Relaxed structures: HfVWC2

In HfVWC2, every Hf atom was replaced by Zr or Ta. Each began in the structure of HfVWC2, and the atoms and the lattice relaxed within its symmetry.

HfVWC2 (R3m), relaxed in PBE (VASP):
{"group": "R3m", "cell": {"a": 3.11, "c": 21.716}, "sites": [["C", "3a", 0, 0, 0.3902], ["C", "3a", 0, 0, 0.6142], ["Hf", "3a", 0, 0, 0.2213], ["V", "3a", 0, 0, 0.0014], ["W", "3a", 0, 0, 0.7729]]}

ZrVWC2 (R3m), relaxed in PBE (VASP):
{"group": "R3m", "cell": {"a": 3.124, "c": 21.864}, "sites": [["C", "3a", 0, 0, 0.3901], ["C", "3a", 0, 0, 0.6153], ["V", "3a", 0, 0, 0.0014], ["W", "3a", 0, 0, 0.7719], ["Zr", "3a", 0, 0, 0.2214]]}

ZrVWC2 (R3m), relaxed in r2SCAN (our DFT code):
{"group": "R3m", "cell": {"a": 3.115, "c": 21.832}, "sites": [["C", "3a", 0, 0, 0.3901], ["C", "3a", 0, 0, 0.6154], ["V", "3a", 0, 0, 0.0014], ["W", "3a", 0, 0, 0.7718], ["Zr", "3a", 0, 0, 0.2213]]}

TaVWC2 (R3m), relaxed in PBE (VASP):
{"group": "R3m", "cell": {"a": 3.048, "c": 21.566}, "sites": [["C", "3a", 0, 0, 0.3903], ["C", "3a", 0, 0, 0.6116], ["Ta", "3a", 0, 0, 0.2207], ["V", "3a", 0, 0, 0.0001], ["W", "3a", 0, 0, 0.7773]]}

TaVWC2 (R3m), relaxed in r2SCAN (our DFT code):
{"group": "R3m", "cell": {"a": 3.034, "c": 21.515}, "sites": [["C", "3a", 0, 0, 0.3884], ["C", "3a", 0, 0, 0.6097], ["Ta", "3a", 0, 0, 0.7793], ["V", "3a", 0, 0, 0], ["W", "3a", 0, 0, 0.2226]]}

TaVWC2 (R3m), held on the lattice of HfVWC2, relaxed in PBE (VASP):
{"group": "R3m", "cell": {"a": 3.111, "c": 21.715}, "sites": [["C", "3a", 0, 0, 0.3891], ["C", "3a", 0, 0, 0.609], ["Ta", "3a", 0, 0, 0.7785], ["V", "3a", 0, 0, 0.9996], ["W", "3a", 0, 0, 0.2237]]}

TaVWC2 (R3m), held on the lattice of HfVWC2, relaxed in r2SCAN (our DFT code):
{"group": "R3m", "cell": {"a": 3.099, "c": 21.663}, "sites": [["C", "3a", 0, 0, 0.3892], ["C", "3a", 0, 0, 0.609], ["Ta", "3a", 0, 0, 0.7786], ["V", "3a", 0, 0, 0.9997], ["W", "3a", 0, 0, 0.2236]]}
